Monoclinic Rb2O4ICl from first principles

Rb2O4ICl was derived from RbO2Cl (Cmcm) by replacing 50% of the Cl by I in an ordered pattern.

Structure relaxed by HSE06 in the program VASP. Relaxed separately: r2SCAN (VASP) and the machine-learned potential MACE-MPA-0.

Computing times, on virtual CPUs of a shared AMD EPYC server
Method | k-points | One run
HSE06 (VASP) | 2×2×2 | 5.1 min on 12 CPUs
r2SCAN (VASP) | 5×5×5 | 3.3 min on 12 CPUs
SCAN+rVV10 (VASP) | 5×5×5 | 5.3 min on 8 CPUs
MACE-MPA-0 | n/a | under 1 s on 1 CPU
One run is the wall time to compute the 16-atom cell from scratch, at fixed geometry with those k-points, plus any analysis of its bands, orbitals and charges, which differs between methods. Semilocal runs correct the energies, forces and stresses of HSE06 (VASP) for a coarse k-mesh, and a single run's time leaves them out.

Spin-orbit coupling is left out of the properties listed below, though the crystal holds I. The formation energy's elemental references include the I2 molecule. The HSE06 k-mesh is coarse, which can put its gap about 0.1 eV off.

Monoclinic, C2/m (No. 12), with a = 17.320 Å, b = 6.551 Å, c = 6.698 Å, β = 112.1°
O 8j (0.1264, 0.306, 0.298), 8j (0.3761, 0.284, 0.205)
Cl 4i (0.6240, 0, 0.162)
I 4i (0.1269, 0, 0.620)
Rb 2a (0, 0, 0), 2d (0, 1/2, 1/2), 4i (0.2481, 0, 0.220)

Property | Method and value
Band gap (eV) | HSE06 gives 3.06, r2SCAN gives 1.79
Formation energy (eV/atom) | HSE06 gives −0.747, r2SCAN gives −0.877, MACE-MPA-0 gives −0.912
Volume per atom (Å³) | HSE06 gives 22.01, r2SCAN gives 21.07, MACE-MPA-0 gives 22.91
Bulk modulus (GPa) | MACE-MPA-0 gives 19
Harmonic-mean electron mass (m_e) | r2SCAN gives 1.014
Harmonic-mean hole mass (m_e) | r2SCAN gives 1.55

In HSE06 the gap is indirect; the valence edge is mainly O p and I p; the conduction edge is mainly O p and I p. In GPAW, PBEsol gives a formation energy of −0.782 eV/atom (while in VASP it gives −0.861 eV/atom).

At 0 K, MACE-MPA-0 finds no imaginary vibration in a supercell of 64 atoms. Its HSE06 energy of mixing from RbO2Cl and RbO2I in the Cmcm structure is +16 meV/atom.